Orthorhombic CdHgV2O7 from first principles

The starting structure is that of Cd2Nb2O7 (Ima2), with Nb replaced by V, and the Cd on one of its sites replaced by Hg.

VASP relaxed the atoms and the lattice in PBE+U, with PBE PAW potentials (O, V_pv, Cd, Hg), a 520 eV cutoff, Gaussian smearing of 0.05 eV, U = 3.25 eV on V d and 4×4×4 k-points along the computed cell's own vectors. r2SCAN was run once at that geometry, with no U, from the same starting spins. The spins are collinear and spin–orbit coupling is left out, so no moment has an orbital part. An atom's moment is the part within a sphere round it, so the atoms' moments needn't add up to the cell's.

Computing times, on virtual CPUs of a shared server
Method | k-points | Work | Runs | Total CPU time
PBE+U (VASP) | 4×4×4 | 1 cell of 22 atoms, relaxed | 4 | 1.9 h
r2SCAN (VASP) | 4×4×4 | 1 cell of 22 atoms, fixed geometry | 1 | 48 min
A total includes any relaxation, mostly from another method's geometry, and further runs for band edges, spin states, other properties or references, whose cells and meshes can differ.

The PBE+U formation energy is against the pure elements, each relaxed by the same method but with no U on V. It includes the fitted corrections of Wang et al. (2021) that the Materials Project uses: −0.687 eV for each O and −1.700 eV for each V. In a test on known compounds, such values lay typically 0.05 eV per atom from measured enthalpies, and over 0.18 in one case of ten. It doesn't show whether the crystal is stable against other compounds.

The crystal is orthorhombic (Ima2). Its 22-atom cell in fractional coordinates:
a, b, c = 7.254, 7.254, 7.254 Å; α, β, γ = 122.08°, 90.04°, 117.92°
O 0.0619 0.6373 0.3111
O 0.3754 0.2508 0.6246
O 0.9617 0.7685 0.6932
O 0.3245 0.7623 0.0622
O 0.0619 0.2508 0.9246
O 0.7019 0.2672 0.3156
O 0.9516 0.3863 0.6844
O 0.6263 0.7508 0.3754
O 0.9516 0.7672 0.0653
O 0.7001 0.2623 0.9378
O 0.3262 0.7508 0.6889
O 0.7019 0.8863 0.9347
O 0.3262 0.1373 0.0754
O 0.0753 0.2685 0.3068
V 0.9806 0.4723 0.0083
V 0.976 0.976 0
V 0.976 0.476 0.5
V 0.464 0.9723 0.9917
Cd 0.4717 0.4861 0.4856
Cd 0.0004 0.9861 0.5144
Hg 0.4924 0.4924 0
Hg 0.4924 0.9924 0.5

Spin moments in μB, in the same order of atoms:
PBE+U: 0.00 0.00 0.00 0.00 0.00 0.00 0.00 0.00 0.00 0.00 0.00 0.00 0.00 0.00 0.00 0.00 0.00 0.00 0.00 0.00 0.00 0.00
r2SCAN: 0.00 0.00 0.00 0.00 0.00 0.00 0.00 0.00 0.00 0.00 0.00 0.00 0.00 0.00 0.00 0.00 0.00 0.00 0.00 0.00 0.00 0.00

Net spin moment of the 22-atom cell: PBE+U gives 0.00 μB, r2SCAN gives 0.00 μB
Formation energy: PBE+U gives −1.867 eV/atom
Volume: PBE+U gives 12.25 Å³ per atom

In PBE+U the state given has no atom with a moment of 0.1 μB or more, and a gap at the computed k-points. Its spins started with sizes of 3 μB on V. The crystal was first relaxed from a start with parallel spins, and two other patterns of signs were then tried at that geometry. Both ended with much the same moments as the first. An order that wasn't tried may lie lower. The relaxation kept the symmetry of the atoms and their starting spins. Any distortions of under 0.02 Å were then averaged out.